Relaxed structures: ScPdZn4

One point defect at a time was put into ScPdZn4: Sc vacancy; Pd-on-Sc antisite; H interstitial. The perfect cell has 24 atoms. Its lattice was held, and the atoms relaxed.

ScPdZn4 (F-43m), relaxed in r2SCAN+SOC:
{"group": "F-43m", "cell": {"a": 7.11}, "sites": [["Pd", "4d", 0.25, 0.25, 0.75], ["Sc", "4a", 0, 0, 0], ["Zn", "16e", 0.1245, 0.1245, 0.3755]]}

A neutral Sc vacancy in ScPdZn4 (F-43m), 24-atom cell, relaxed in r2SCAN:
{"group": "P-43m", "cell": {"a": 7.11}, "sites": [["Pd", "4e", 0.2601, 0.2601, 0.7399], ["Sc", "3c", 0, 0.5, 0.5], ["Zn", "4e", 0.3742, 0.3742, 0.3742], ["Zn", "12i", 0.1215, 0.1215, 0.3712]]}

A neutral Sc vacancy in ScPdZn4 (F-43m), 24-atom cell, relaxed in PBEsol:
{"group": "P-43m", "cell": {"a": 7.065}, "sites": [["Pd", "4e", 0.2594, 0.2594, 0.7406], ["Sc", "3c", 0, 0.5, 0.5], ["Zn", "4e", 0.3742, 0.3742, 0.3742], ["Zn", "12i", 0.1216, 0.1216, 0.3711]]}

A neutral Sc vacancy in ScPdZn4 (F-43m), 24-atom cell, relaxed in r2SCAN+SOC:
{"group": "P-43m", "cell": {"a": 7.11}, "sites": [["Pd", "4e", 0.26, 0.26, 0.74], ["Sc", "3c", 0, 0.5, 0.5], ["Zn", "4e", 0.3742, 0.3742, 0.3742], ["Zn", "12i", 0.1215, 0.1215, 0.3712]]}

A neutral Pd-on-Sc antisite in ScPdZn4 (F-43m), 24-atom cell, relaxed in r2SCAN:
{"group": "P-43m", "cell": {"a": 7.11}, "sites": [["Pd", "1a", 0, 0, 0], ["Pd", "4e", 0.2608, 0.2608, 0.7392], ["Sc", "3c", 0, 0.5, 0.5], ["Zn", "4e", 0.3738, 0.3738, 0.3738], ["Zn", "12i", 0.1202, 0.1202, 0.3682]]}

A neutral Pd-on-Sc antisite in ScPdZn4 (F-43m), 24-atom cell, relaxed in PBEsol:
{"group": "P-43m", "cell": {"a": 7.065}, "sites": [["Pd", "1a", 0, 0, 0], ["Pd", "4e", 0.2599, 0.2599, 0.7401], ["Sc", "3c", 0, 0.5, 0.5], ["Zn", "4e", 0.3738, 0.3738, 0.3738], ["Zn", "12i", 0.1204, 0.1204, 0.3683]]}

A neutral Pd-on-Sc antisite in ScPdZn4 (F-43m), 24-atom cell, relaxed in r2SCAN+SOC:
{"group": "P-43m", "cell": {"a": 7.11}, "sites": [["Pd", "1a", 0, 0, 0], ["Pd", "4e", 0.2606, 0.2606, 0.7394], ["Sc", "3c", 0, 0.5, 0.5], ["Zn", "4e", 0.3738, 0.3738, 0.3738], ["Zn", "12i", 0.1202, 0.1202, 0.3682]]}

A neutral H interstitial in ScPdZn4 (F-43m), 24-atom cell, relaxed in r2SCAN:
25
Lattice="0 0 7.1105 7.1105 0 0 0 7.1105 0" pbc="T T T"
Sc 7.108 0.004 0.004
Zn 2.668 0.885 0.885
Zn 0.882 2.661 0.885
Zn 6.239 4.45 0.867
Zn 4.422 6.209 0.869
Pd 5.291 1.753 1.753
Pd 1.819 5.346 1.856
Zn 6.207 6.254 2.632
Zn 0.882 0.885 2.661
Zn 2.676 2.665 2.665
Zn 4.467 4.432 2.662
Sc 0.006 3.513 3.513
Sc 3.566 7.101 3.557
Zn 6.239 0.867 4.45
Zn 4.467 2.662 4.432
Zn 2.712 4.438 4.438
Zn 0.947 6.234 4.376
H 7.064 4.862 4.862
Pd 1.819 1.856 5.346
Pd 5.058 5.392 5.392
Zn 4.422 0.869 6.209
Zn 0.947 4.376 6.234
Zn 2.607 6.236 6.236
Zn 6.207 2.632 6.254
Sc 3.566 3.557 7.101

A neutral H interstitial in ScPdZn4 (F-43m), 24-atom cell, relaxed in PBEsol:
25
Lattice="0 0 7.0653 7.0653 0 0 0 7.0653 0" pbc="T T T"
Zn 2.654 0.878 0.878
Zn 0.875 2.645 0.889
Zn 6.201 4.418 0.866
Zn 4.401 6.168 0.862
Pd 5.27 1.746 1.746
Pd 1.799 5.307 1.821
Zn 0.875 0.889 2.645
Zn 2.661 2.646 2.646
Zn 4.438 4.403 2.645
Zn 6.173 6.214 2.615
Sc 0.008 3.507 3.507
Sc 3.549 7.058 3.528
Zn 0.955 6.19 4.338
Zn 6.201 0.866 4.418
Zn 4.438 2.645 4.403
Zn 2.689 4.407 4.407
H 6.917 4.887 4.887
Pd 1.799 1.821 5.307
Pd 5.048 5.343 5.343
Zn 4.401 0.862 6.168
Zn 6.173 2.615 6.214
Zn 0.955 4.338 6.19
Zn 2.602 6.193 6.193
Sc 3.549 3.528 7.058
Sc 0.004 7.061 7.061

A neutral H interstitial in ScPdZn4 (F-43m), 24-atom cell, relaxed in r2SCAN+SOC:
25
Lattice="0 0 7.1096 7.1096 0 0 0 7.1096 0" pbc="T T T"
Sc 7.107 0.004 0.004
Zn 2.668 0.885 0.885
Zn 0.882 2.661 0.885
Zn 6.238 4.449 0.867
Zn 4.422 6.208 0.869
Pd 5.291 1.752 1.752
Pd 1.819 5.347 1.855
Zn 6.207 6.253 2.632
Zn 0.882 0.885 2.661
Zn 2.676 2.665 2.665
Zn 4.466 4.431 2.662
Sc 0.006 3.512 3.512
Sc 3.565 7.1 3.556
Zn 6.238 0.867 4.449
Zn 4.466 2.662 4.431
Zn 2.712 4.437 4.437
Zn 0.947 6.234 4.375
H 7.064 4.86 4.86
Pd 1.819 1.855 5.347
Pd 5.058 5.392 5.392
Zn 4.422 0.869 6.208
Zn 0.947 4.375 6.234
Zn 2.607 6.236 6.236
Zn 6.207 2.632 6.253
Sc 3.565 3.556 7.1
